Crystal record: BaBi2HfO6 (R3)

This crystal was derived from SrBi2HfO6 (R3) by replacing Sr by Ba.

Method
VASP relaxed the cell in HSE06, with PBE PAW potentials (O, Ba_sv_GW, Hf_pv, Bi_d), a 520 eV cutoff, Gaussian smearing of 0.02 eV, 25% exact exchange screened at 0.2 1/Å, and energies, forces and stresses corrected to twice the k-points along each axis by r2SCAN's change. A copy was also relaxed with r2SCAN (VASP).

Computing times, on virtual CPUs of a shared Intel Xeon server
Method | k-points | One run
HSE06 (VASP) | 2×2×2 | 10 min on 4 CPUs
r2SCAN (VASP) | 5×5×5 | 6.6 min on 2 CPUs
SCAN (VASP) | 5×5×5 | 3.7 min on 4 CPUs
DD-RSH-CAM (VASP) | 3×3×3 | 7.6 min on 12 CPUs
One run is the wall time to compute the 10-atom cell from scratch, at fixed geometry with those k-points, plus any analysis of its bands, orbitals and charges, which differs between methods. One run of DD-RSH-CAM (VASP) leaves out the run for its permittivity. Semilocal runs correct the energies, forces and stresses of HSE06 (VASP) for a coarse k-mesh, and a single run's time leaves them out.

Spin-orbit coupling is left out of the properties listed below, though the crystal holds Bi. Optical values are for the mean permittivity over polarisations, from direct transitions, broadened by 0.1 eV or more, and lack excitons, local fields and phonons. They have a k-mesh of their own (8×8×8), which can leave them a few per cent off. For HSE06 they come from its own bands, often on a coarser mesh. The onset of absorption is not the band gap. In tests on known crystals, it was typically 23% too low in PBEsol and 8% too low in r2SCAN, but 9% too high with the hybrid HSE06. The HSE06 k-mesh is coarse, which can put its gap about 0.1 eV off.

Structure
The crystal is trigonal (R3). Its primitive cell in JSON:
{"lattice_angstrom": [[3.0365, 1.7531, 5.1088], [-3.0365, 1.7531, 5.1088], [0.0, -3.5062, 5.1088]], "species": ["O", "O", "O", "O", "O", "O", "Ba", "Hf", "Bi", "Bi"], "fractional": [[0.2134, 0.6015, 0.8146], [0.6015, 0.8146, 0.2134], [0.8146, 0.2134, 0.6015], [0.4229, 0.1162, 0.6167], [0.1162, 0.6167, 0.4229], [0.6167, 0.4229, 0.1162], [0.0134, 0.0134, 0.0134], [0.4872, 0.4872, 0.4872], [0.7857, 0.7857, 0.7857], [0.2822, 0.2822, 0.2822]]}

Stability
At 0 K, the machine-learned potential MACE-MPA-0+D3(BJ) finds it unstable, with imaginary vibration in a supercell of 80 atoms (down to 30i cm⁻¹).

Properties
Property | Method and value
Band gap (eV) | HSE06 gives 4.09, r2SCAN gives 3.34
Formation energy (eV/atom) | HSE06 gives −2.219, r2SCAN gives −2.385
Volume per atom (Å³) | HSE06 gives 16.32, r2SCAN gives 16.24
Onset of strong absorption (10 per μm), in eV | HSE06 gives 4.25, r2SCAN gives 3.49

In HSE06 the gap is indirect; the conduction edge is mainly Bi p and O p.